Relaxed structures: Cd5SSe3Te

Hydrostatic pressure was applied to Cd5SSe3Te. The atoms and the lattice relaxed at each pressure.

Cd5SSe3Te (R3m), relaxed in HSE06 (our DFT code):
{"group": "R3m", "cell": {"a": 4.364, "c": 53.564}, "sites": [["Cd", "3a", 0, 0, 0.1997], ["Cd", "3a", 0, 0, 0.3978], ["Cd", "3a", 0, 0, 0.599], ["Cd", "3a", 0, 0, 0.8056], ["Cd", "3a", 0, 0, 0.9983], ["S", "3a", 0, 0, 0.853], ["Se", "3a", 0, 0, 0.048], ["Se", "3a", 0, 0, 0.2494], ["Se", "3a", 0, 0, 0.6487], ["Te", "3a", 0, 0, 0.4506]]}

Cd5SSe3Te (R3m), relaxed in HSEsol (our DFT code):
{"group": "R3m", "cell": {"a": 4.31, "c": 52.87}, "sites": [["Cd", "3a", 0, 0, 0.0017], ["Cd", "3a", 0, 0, 0.1944], ["Cd", "3a", 0, 0, 0.401], ["Cd", "3a", 0, 0, 0.6023], ["Cd", "3a", 0, 0, 0.8004], ["S", "3a", 0, 0, 0.1469], ["Se", "3a", 0, 0, 0.3513], ["Se", "3a", 0, 0, 0.7506], ["Se", "3a", 0, 0, 0.952], ["Te", "3a", 0, 0, 0.5494]]}

Cd5SSe3Te (R3m), relaxed in WC (SIESTA):
{"group": "R3m", "cell": {"a": 4.33, "c": 53.173}, "sites": [["Cd", "3a", 0, 0, 0.0018], ["Cd", "3a", 0, 0, 0.1941], ["Cd", "3a", 0, 0, 0.4011], ["Cd", "3a", 0, 0, 0.6023], ["Cd", "3a", 0, 0, 0.8005], ["S", "3a", 0, 0, 0.1467], ["Se", "3a", 0, 0, 0.3514], ["Se", "3a", 0, 0, 0.7507], ["Se", "3a", 0, 0, 0.952], ["Te", "3a", 0, 0, 0.5494]]}

Cd5SSe3Te (R3m), at 2 GPa, relaxed in HSE06 (our DFT code):
{"group": "R3m", "cell": {"a": 4.309, "c": 52.916}, "sites": [["Cd", "3a", 0, 0, 0.0017], ["Cd", "3a", 0, 0, 0.1943], ["Cd", "3a", 0, 0, 0.401], ["Cd", "3a", 0, 0, 0.6023], ["Cd", "3a", 0, 0, 0.8004], ["S", "3a", 0, 0, 0.1468], ["Se", "3a", 0, 0, 0.3513], ["Se", "3a", 0, 0, 0.7506], ["Se", "3a", 0, 0, 0.952], ["Te", "3a", 0, 0, 0.5495]]}

Cd5SSe3Te (R3m), at 2 GPa, relaxed in PBEsol (our DFT code):
{"group": "R3m", "cell": {"a": 4.266, "c": 52.377}, "sites": [["Cd", "3a", 0, 0, 0.0018], ["Cd", "3a", 0, 0, 0.1941], ["Cd", "3a", 0, 0, 0.4011], ["Cd", "3a", 0, 0, 0.6023], ["Cd", "3a", 0, 0, 0.8005], ["S", "3a", 0, 0, 0.1466], ["Se", "3a", 0, 0, 0.3514], ["Se", "3a", 0, 0, 0.7507], ["Se", "3a", 0, 0, 0.952], ["Te", "3a", 0, 0, 0.5495]]}

Cd5SSe3Te (R3m), at 2 GPa, relaxed in r2SCAN (our DFT code):
{"group": "R3m", "cell": {"a": 4.305, "c": 52.815}, "sites": [["Cd", "3a", 0, 0, 0.0018], ["Cd", "3a", 0, 0, 0.1941], ["Cd", "3a", 0, 0, 0.4011], ["Cd", "3a", 0, 0, 0.6023], ["Cd", "3a", 0, 0, 0.8004], ["S", "3a", 0, 0, 0.1466], ["Se", "3a", 0, 0, 0.3514], ["Se", "3a", 0, 0, 0.7506], ["Se", "3a", 0, 0, 0.9521], ["Te", "3a", 0, 0, 0.5495]]}

Cd5SSe3Te (R3m), at 2 GPa, relaxed in WC (SIESTA):
{"group": "R3m", "cell": {"a": 4.282, "c": 52.544}, "sites": [["Cd", "3a", 0, 0, 0.0018], ["Cd", "3a", 0, 0, 0.1939], ["Cd", "3a", 0, 0, 0.4011], ["Cd", "3a", 0, 0, 0.6023], ["Cd", "3a", 0, 0, 0.8007], ["S", "3a", 0, 0, 0.1465], ["Se", "3a", 0, 0, 0.3514], ["Se", "3a", 0, 0, 0.7507], ["Se", "3a", 0, 0, 0.9521], ["Te", "3a", 0, 0, 0.5495]]}

Cd5SSe3Te (R3m), at 4 GPa, relaxed in HSE06 (our DFT code):
{"group": "R3m", "cell": {"a": 4.262, "c": 52.359}, "sites": [["Cd", "3a", 0, 0, 0.0018], ["Cd", "3a", 0, 0, 0.1941], ["Cd", "3a", 0, 0, 0.4011], ["Cd", "3a", 0, 0, 0.6023], ["Cd", "3a", 0, 0, 0.8005], ["S", "3a", 0, 0, 0.1466], ["Se", "3a", 0, 0, 0.3514], ["Se", "3a", 0, 0, 0.7507], ["Se", "3a", 0, 0, 0.9521], ["Te", "3a", 0, 0, 0.5496]]}

Cd5SSe3Te (R3m), at 4 GPa, relaxed in PBEsol (our DFT code):
{"group": "R3m", "cell": {"a": 4.222, "c": 51.836}, "sites": [["Cd", "3a", 0, 0, 0.0018], ["Cd", "3a", 0, 0, 0.1939], ["Cd", "3a", 0, 0, 0.4011], ["Cd", "3a", 0, 0, 0.6023], ["Cd", "3a", 0, 0, 0.8006], ["S", "3a", 0, 0, 0.1464], ["Se", "3a", 0, 0, 0.3514], ["Se", "3a", 0, 0, 0.7507], ["Se", "3a", 0, 0, 0.9521], ["Te", "3a", 0, 0, 0.5496]]}

Cd5SSe3Te (R3m), at 4 GPa, relaxed in r2SCAN (our DFT code):
{"group": "R3m", "cell": {"a": 4.26, "c": 52.261}, "sites": [["Cd", "3a", 0, 0, 0.1995], ["Cd", "3a", 0, 0, 0.3977], ["Cd", "3a", 0, 0, 0.5989], ["Cd", "3a", 0, 0, 0.806], ["Cd", "3a", 0, 0, 0.9981], ["S", "3a", 0, 0, 0.8536], ["Se", "3a", 0, 0, 0.0479], ["Se", "3a", 0, 0, 0.2493], ["Se", "3a", 0, 0, 0.6486], ["Te", "3a", 0, 0, 0.4504]]}

Cd5SSe3Te (R3m), at 4 GPa, relaxed in WC (SIESTA):
{"group": "R3m", "cell": {"a": 4.239, "c": 52.009}, "sites": [["Cd", "3a", 0, 0, 0.1992], ["Cd", "3a", 0, 0, 0.3977], ["Cd", "3a", 0, 0, 0.5988], ["Cd", "3a", 0, 0, 0.8063], ["Cd", "3a", 0, 0, 0.9981], ["S", "3a", 0, 0, 0.8538], ["Se", "3a", 0, 0, 0.0479], ["Se", "3a", 0, 0, 0.2492], ["Se", "3a", 0, 0, 0.6486], ["Te", "3a", 0, 0, 0.4505]]}

Cd5SSe3Te (R3m), at 8 GPa, relaxed in HSE06 (our DFT code):
{"group": "R3m", "cell": {"a": 4.186, "c": 51.426}, "sites": [["Cd", "3a", 0, 0, 0.0018], ["Cd", "3a", 0, 0, 0.1938], ["Cd", "3a", 0, 0, 0.4011], ["Cd", "3a", 0, 0, 0.6023], ["Cd", "3a", 0, 0, 0.8007], ["S", "3a", 0, 0, 0.1462], ["Se", "3a", 0, 0, 0.3514], ["Se", "3a", 0, 0, 0.7507], ["Se", "3a", 0, 0, 0.9521], ["Te", "3a", 0, 0, 0.5497]]}

Cd5SSe3Te (R3m), at 8 GPa, relaxed in PBEsol (our DFT code):
{"group": "R3m", "cell": {"a": 4.15, "c": 50.904}, "sites": [["Cd", "3a", 0, 0, 0.0019], ["Cd", "3a", 0, 0, 0.1936], ["Cd", "3a", 0, 0, 0.4013], ["Cd", "3a", 0, 0, 0.6023], ["Cd", "3a", 0, 0, 0.8009], ["S", "3a", 0, 0, 0.146], ["Se", "3a", 0, 0, 0.3515], ["Se", "3a", 0, 0, 0.7508], ["Se", "3a", 0, 0, 0.9521], ["Te", "3a", 0, 0, 0.5497]]}

Cd5SSe3Te (R3m), at 8 GPa, relaxed in r2SCAN (our DFT code):
{"group": "R3m", "cell": {"a": 4.186, "c": 51.314}, "sites": [["Cd", "3a", 0, 0, 0.002], ["Cd", "3a", 0, 0, 0.1937], ["Cd", "3a", 0, 0, 0.4012], ["Cd", "3a", 0, 0, 0.6024], ["Cd", "3a", 0, 0, 0.8008], ["S", "3a", 0, 0, 0.146], ["Se", "3a", 0, 0, 0.3514], ["Se", "3a", 0, 0, 0.7507], ["Se", "3a", 0, 0, 0.9521], ["Te", "3a", 0, 0, 0.5497]]}

Cd5SSe3Te (R3m), at 8 GPa, relaxed in HSEsol (our DFT code):
{"group": "R3m", "cell": {"a": 4.149, "c": 50.907}, "sites": [["Cd", "3a", 0, 0, 0.0019], ["Cd", "3a", 0, 0, 0.1937], ["Cd", "3a", 0, 0, 0.4012], ["Cd", "3a", 0, 0, 0.6024], ["Cd", "3a", 0, 0, 0.8007], ["S", "3a", 0, 0, 0.1461], ["Se", "3a", 0, 0, 0.3514], ["Se", "3a", 0, 0, 0.7507], ["Se", "3a", 0, 0, 0.9521], ["Te", "3a", 0, 0, 0.5497]]}

Cd5SSe3Te (R3m), at 8 GPa, relaxed in WC (SIESTA):
{"group": "R3m", "cell": {"a": 4.175, "c": 50.996}, "sites": [["Cd", "3a", 0, 0, 0.1987], ["Cd", "3a", 0, 0, 0.3977], ["Cd", "3a", 0, 0, 0.5985], ["Cd", "3a", 0, 0, 0.8067], ["Cd", "3a", 0, 0, 0.998], ["S", "3a", 0, 0, 0.8543], ["Se", "3a", 0, 0, 0.048], ["Se", "3a", 0, 0, 0.249], ["Se", "3a", 0, 0, 0.6485], ["Te", "3a", 0, 0, 0.4506]]}
